TaMo3S8 (P-6m2)

The starting structure is that of MoS2 (P6_3/mmc), with 1/4 of the Mo replaced by Ta in one ordered arrangement.

PBE+D3(BJ): plane-wave DFT (GPAW), gave the structure

Computing times, on virtual CPUs of a shared server
Method | k-points | One run
PBE+D3(BJ) (GPAW) | 11×11×1 | 3.3 min on 2 CPUs
r2SCAN (VASP) | 11×11×1 | not given
One run is the wall time to compute the 12-atom cell from scratch, at fixed geometry with those k-points, plus any analysis of its bands, orbitals and charges, which differs between methods.

The density of states is a broadened average over interpolated bands, and can be 20% or more from the value at the Fermi level itself. The formation energy's elemental references include the S8 molecule. The k-mesh alone can make changes of about 3% in the density of states, so its trend here is hardly resolved.

Hexagonal, P-6m2 (No. 187), with a = 3.189 Å, c = 24.020 Å
S 2i (2/3, 1/3, 0.0669), 2g (0, 0, 0.1861), 2g (0, 0, 0.3153), 2i (2/3, 1/3, 0.4354)
Mo 2i (2/3, 1/3, 0.2507), 1b (0, 0, 1/2)
Ta 1a (0, 0, 0)

Method | Formation energy (eV/atom) | Volume per atom (Å³) | Density of states within 0.4 eV of E_F (states/eV per atom)
PBE+D3(BJ) | −1.048 | 17.63 | 0.17

It has no band gap in PBE+D3(BJ), and the states at the Fermi level are mainly Ta d and S p.